Relaxed structures: CoGa2Al6

In CoGa2Al6, every Ga atom was replaced by Si, Zn or Ge. Each began in the structure of CoGa2Al6, and the atoms and the lattice relaxed within its symmetry.

CoGa2Al6 (P-62m), relaxed in LDA (VASP):
{"group": "P-62m", "cell": {"a": 6.78, "c": 3.436}, "sites": [["Al", "3f", 0, 0.6351, 0], ["Al", "3g", 0, 0.2475, 0.5], ["Co", "1a", 0, 0, 0], ["Ga", "2d", "1/3", "2/3", 0.5]]}

CoGa2Al6 (P-62m), relaxed in BEEF-vdW (VASP):
{"group": "P-62m", "cell": {"a": 6.908, "c": 3.491}, "sites": [["Al", "3f", 0, 0.6365, 0], ["Al", "3g", 0, 0.2478, 0.5], ["Co", "1a", 0, 0, 0], ["Ga", "2d", "1/3", "2/3", 0.5]]}

CoGa2Al6 (P-62m), relaxed in SCAN (VASP):
{"group": "P-62m", "cell": {"a": 6.813, "c": 3.449}, "sites": [["Al", "3f", 0, 0.6333, 0], ["Al", "3g", 0, 0.2461, 0.5], ["Co", "1a", 0, 0, 0], ["Ga", "2d", "1/3", "2/3", 0.5]]}

CoSi2Al6 (P-62m), relaxed in PBEsol (our DFT code):
{"group": "P-62m", "cell": {"a": 6.548, "c": 3.66}, "sites": [["Al", "3f", 0, 0.6237, 0], ["Al", "3g", 0, 0.2449, 0.5], ["Co", "1a", 0, 0, 0], ["Si", "2d", "1/3", "2/3", 0.5]]}

CoSi2Al6 (P-62m), relaxed in LDA (VASP):
{"group": "P-62m", "cell": {"a": 6.508, "c": 3.645}, "sites": [["Al", "3f", 0, 0.6251, 0], ["Al", "3g", 0, 0.2444, 0.5], ["Co", "1a", 0, 0, 0], ["Si", "2d", "1/3", "2/3", 0.5]]}

CoSi2Al6 (P-62m), relaxed in BEEF-vdW (VASP):
{"group": "P-62m", "cell": {"a": 6.577, "c": 3.673}, "sites": [["Al", "3f", 0, 0.6215, 0], ["Al", "3g", 0, 0.2471, 0.5], ["Co", "1a", 0, 0, 0], ["Si", "2d", "1/3", "2/3", 0.5]]}

CoSi2Al6 (P-62m), relaxed in SCAN (VASP):
{"group": "P-62m", "cell": {"a": 6.526, "c": 3.661}, "sites": [["Al", "3f", 0, 0.6244, 0], ["Al", "3g", 0, 0.2451, 0.5], ["Co", "1a", 0, 0, 0], ["Si", "2d", "1/3", "2/3", 0.5]]}

CoZn2Al6 (P-62m), relaxed in PBEsol (our DFT code):
{"group": "P-62m", "cell": {"a": 6.974, "c": 3.163}, "sites": [["Al", "3f", 0, 0.6335, 0], ["Al", "3g", 0, 0.2615, 0.5], ["Co", "1a", 0, 0, 0], ["Zn", "2d", "1/3", "2/3", 0.5]]}

CoZn2Al6 (P-62m), relaxed in LDA (VASP):
{"group": "P-62m", "cell": {"a": 6.907, "c": 3.148}, "sites": [["Al", "3f", 0, 0.633, 0], ["Al", "3g", 0, 0.2607, 0.5], ["Co", "1a", 0, 0, 0], ["Zn", "2d", "1/3", "2/3", 0.5]]}

CoZn2Al6 (P-62m), relaxed in BEEF-vdW (VASP):
{"group": "P-62m", "cell": {"a": 7.072, "c": 3.182}, "sites": [["Al", "3f", 0, 0.6358, 0], ["Al", "3g", 0, 0.2627, 0.5], ["Co", "1a", 0, 0, 0], ["Zn", "2d", "1/3", "2/3", 0.5]]}

CoZn2Al6 (P-62m), relaxed in SCAN (VASP):
{"group": "P-62m", "cell": {"a": 6.946, "c": 3.146}, "sites": [["Al", "3f", 0, 0.6301, 0], ["Al", "3g", 0, 0.2598, 0.5], ["Co", "1a", 0, 0, 0], ["Zn", "2d", "1/3", "2/3", 0.5]]}

CoGe2Al6 (P-62m), relaxed in LDA (VASP):
{"group": "P-62m", "cell": {"a": 6.583, "c": 3.71}, "sites": [["Al", "3f", 0, 0.6324, 0], ["Al", "3g", 0, 0.2392, 0.5], ["Co", "1a", 0, 0, 0], ["Ge", "2d", "1/3", "2/3", 0.5]]}

CoGe2Al6 (P-62m), relaxed in BEEF-vdW (VASP):
{"group": "P-62m", "cell": {"a": 6.672, "c": 3.759}, "sites": [["Al", "3f", 0, 0.6312, 0], ["Al", "3g", 0, 0.2403, 0.5], ["Co", "1a", 0, 0, 0], ["Ge", "2d", "1/3", "2/3", 0.5]]}

CoGe2Al6 (P-62m), relaxed in SCAN (VASP):
{"group": "P-62m", "cell": {"a": 6.615, "c": 3.724}, "sites": [["Al", "3f", 0, 0.6326, 0], ["Al", "3g", 0, 0.2396, 0.5], ["Co", "1a", 0, 0, 0], ["Ge", "2d", "1/3", "2/3", 0.5]]}

CoSi2Al6 (P-62m), held on the lattice of CoGa2Al6, relaxed in r2SCAN (our DFT code):
{"group": "P-62m", "cell": {"a": 6.833, "c": 3.467}, "sites": [["Al", "3f", 0, 0.6261, 0], ["Al", "3g", 0, 0.2503, 0.5], ["Co", "1a", 0, 0, 0], ["Si", "2d", "1/3", "2/3", 0.5]]}

CoSi2Al6 (P-62m), held on the lattice of CoGa2Al6, relaxed in PBEsol (our DFT code):
{"group": "P-62m", "cell": {"a": 6.837, "c": 3.46}, "sites": [["Al", "3f", 0, 0.6245, 0], ["Al", "3g", 0, 0.2505, 0.5], ["Co", "1a", 0, 0, 0], ["Si", "2d", "1/3", "2/3", 0.5]]}

CoSi2Al6 (P-62m), held on the lattice of CoGa2Al6, relaxed in LDA (VASP):
{"group": "P-62m", "cell": {"a": 6.78, "c": 3.436}, "sites": [["Al", "3f", 0, 0.6251, 0], ["Al", "3g", 0, 0.2499, 0.5], ["Co", "1a", 0, 0, 0], ["Si", "2d", "1/3", "2/3", 0.5]]}

CoSi2Al6 (P-62m), held on the lattice of CoGa2Al6, relaxed in BEEF-vdW (VASP):
{"group": "P-62m", "cell": {"a": 6.908, "c": 3.49}, "sites": [["Al", "3f", 0, 0.6235, 0], ["Al", "3g", 0, 0.2531, 0.5], ["Co", "1a", 0, 0, 0], ["Si", "2d", "1/3", "2/3", 0.5]]}

CoSi2Al6 (P-62m), held on the lattice of CoGa2Al6, relaxed in SCAN (VASP):
{"group": "P-62m", "cell": {"a": 6.813, "c": 3.449}, "sites": [["Al", "3f", 0, 0.6236, 0], ["Al", "3g", 0, 0.2502, 0.5], ["Co", "1a", 0, 0, 0], ["Si", "2d", "1/3", "2/3", 0.5]]}
